Relaxed structures: YAg

In YAg, every Y atom was replaced by Ca, Sc or La. Each began in the structure of YAg, and the atoms and the lattice relaxed within its symmetry.

YAg (Cmcm), relaxed in BEEF-vdW (VASP):
{"group": "Cmcm", "cell": {"a": 3.702, "b": 11.196, "c": 4.871}, "sites": [["Ag", "4c", 0, 0.4201, 0.75], ["Y", "4c", 0, 0.1452, 0.75]]}

YAg (Cmcm), relaxed in optB88-vdW (VASP):
{"group": "Cmcm", "cell": {"a": 3.727, "b": 10.979, "c": 4.779}, "sites": [["Ag", "4c", 0, 0.4178, 0.75], ["Y", "4c", 0, 0.1413, 0.75]]}

YAg (Cmcm), relaxed in AM05 (SIESTA):
{"group": "Cmcm", "cell": {"a": 3.629, "b": 11.021, "c": 4.751}, "sites": [["Ag", "4c", 0, 0.4213, 0.75], ["Y", "4c", 0, 0.1444, 0.75]]}

CaAg (Cmcm), relaxed in PBEsol (our DFT code):
{"group": "Cmcm", "cell": {"a": 4.092, "b": 11.211, "c": 4.518}, "sites": [["Ag", "4c", 0, 0.426, 0.75], ["Ca", "4c", 0, 0.1417, 0.75]]}

CaAg (Cmcm), relaxed in optB88-vdW (VASP):
{"group": "Cmcm", "cell": {"a": 4.111, "b": 11.271, "c": 4.557}, "sites": [["Ag", "4c", 0, 0.4218, 0.75], ["Ca", "4c", 0, 0.1408, 0.75]]}

CaAg (Cmcm), relaxed in r2SCAN (our DFT code):
{"group": "Cmcm", "cell": {"a": 4.161, "b": 11.34, "c": 4.553}, "sites": [["Ag", "4c", 0, 0.4261, 0.75], ["Ca", "4c", 0, 0.1416, 0.75]]}

CaAg (Cmcm), relaxed in HSE06 (our DFT code):
{"group": "Cmcm", "cell": {"a": 4.051, "b": 11.612, "c": 4.721}, "sites": [["Ag", "4c", 0, 0.4264, 0.75], ["Ca", "4c", 0, 0.1424, 0.75]]}

CaAg (Cmcm), relaxed in AM05 (SIESTA):
{"group": "Cmcm", "cell": {"a": 4.047, "b": 11.339, "c": 4.585}, "sites": [["Ag", "4c", 0, 0.4258, 0.75], ["Ca", "4c", 0, 0.1428, 0.75]]}

ScAg (Cmcm), relaxed in PBEsol (our DFT code):
{"group": "Cmcm", "cell": {"a": 3.232, "b": 10.546, "c": 4.63}, "sites": [["Ag", "4c", 0, 0.4195, 0.75], ["Sc", "4c", 0, 0.1479, 0.75]]}

ScAg (Cmcm), relaxed in optB88-vdW (VASP):
{"group": "Cmcm", "cell": {"a": 3.295, "b": 10.628, "c": 4.652}, "sites": [["Ag", "4c", 0, 0.4169, 0.75], ["Sc", "4c", 0, 0.1468, 0.75]]}

ScAg (Cmcm), relaxed in r2SCAN (our DFT code):
{"group": "Cmcm", "cell": {"a": 3.288, "b": 10.618, "c": 4.669}, "sites": [["Ag", "4c", 0, 0.4189, 0.75], ["Sc", "4c", 0, 0.1465, 0.75]]}

ScAg (Cmcm), relaxed in HSE06 (our DFT code):
{"group": "Cmcm", "cell": {"a": 3.295, "b": 10.589, "c": 4.741}, "sites": [["Ag", "4c", 0, 0.4192, 0.75], ["Sc", "4c", 0, 0.1455, 0.75]]}

ScAg (Cmcm), relaxed in AM05 (SIESTA):
{"group": "Cmcm", "cell": {"a": 3.222, "b": 10.607, "c": 4.647}, "sites": [["Ag", "4c", 0, 0.4196, 0.75], ["Sc", "4c", 0, 0.1491, 0.75]]}

LaAg (Cmcm), relaxed in PBEsol (our DFT code):
{"group": "Cmcm", "cell": {"a": 3.932, "b": 11.443, "c": 4.839}, "sites": [["Ag", "4c", 0, 0.4267, 0.75], ["La", "4c", 0, 0.1435, 0.75]]}

LaAg (Cmcm), relaxed in BEEF-vdW (VASP):
{"group": "Cmcm", "cell": {"a": 4.023, "b": 11.752, "c": 5.009}, "sites": [["Ag", "4c", 0, 0.424, 0.75], ["La", "4c", 0, 0.144, 0.75]]}

LaAg (Cmcm), relaxed in optB88-vdW (VASP):
{"group": "Cmcm", "cell": {"a": 3.998, "b": 11.568, "c": 4.924}, "sites": [["Ag", "4c", 0, 0.4215, 0.75], ["La", "4c", 0, 0.1407, 0.75]]}

LaAg (Cmcm), relaxed in r2SCAN (our DFT code):
{"group": "Cmcm", "cell": {"a": 4.025, "b": 11.57, "c": 4.935}, "sites": [["Ag", "4c", 0, 0.4236, 0.75], ["La", "4c", 0, 0.139, 0.75]]}

LaAg (Cmcm), relaxed in HSE06 (our DFT code):
{"group": "Cmcm", "cell": {"a": 4.087, "b": 11.339, "c": 5.054}, "sites": [["Ag", "4c", 0, 0.4272, 0.75], ["La", "4c", 0, 0.1412, 0.75]]}

LaAg (Cmcm), relaxed in AM05 (SIESTA):
{"group": "Cmcm", "cell": {"a": 3.91, "b": 11.641, "c": 4.829}, "sites": [["Ag", "4c", 0, 0.4275, 0.75], ["La", "4c", 0, 0.1456, 0.75]]}

CaAg (Cmcm), held on the lattice of YAg, relaxed in PBEsol (our DFT code):
{"group": "Cmcm", "cell": {"a": 3.681, "b": 10.88, "c": 4.735}, "sites": [["Ag", "4c", 0, 0.4246, 0.75], ["Ca", "4c", 0, 0.1436, 0.75]]}

CaAg (Cmcm), held on the lattice of YAg, relaxed in optB88-vdW (VASP):
{"group": "Cmcm", "cell": {"a": 3.727, "b": 10.979, "c": 4.779}, "sites": [["Ag", "4c", 0, 0.4205, 0.75], ["Ca", "4c", 0, 0.1418, 0.75]]}

CaAg (Cmcm), held on the lattice of YAg, relaxed in r2SCAN (our DFT code):
{"group": "Cmcm", "cell": {"a": 3.74, "b": 11.014, "c": 4.785}, "sites": [["Ag", "4c", 0, 0.424, 0.75], ["Ca", "4c", 0, 0.1427, 0.75]]}

CaAg (Cmcm), held on the lattice of YAg, relaxed in HSE06 (our DFT code):
{"group": "Cmcm", "cell": {"a": 3.678, "b": 11.113, "c": 4.885}, "sites": [["Ag", "4c", 0, 0.424, 0.75], ["Ca", "4c", 0, 0.1436, 0.75]]}

CaAg (Cmcm), held on the lattice of YAg, relaxed in AM05 (SIESTA):
{"group": "Cmcm", "cell": {"a": 3.63, "b": 11.019, "c": 4.751}, "sites": [["Ag", "4c", 0, 0.4238, 0.75], ["Ca", "4c", 0, 0.1448, 0.75]]}
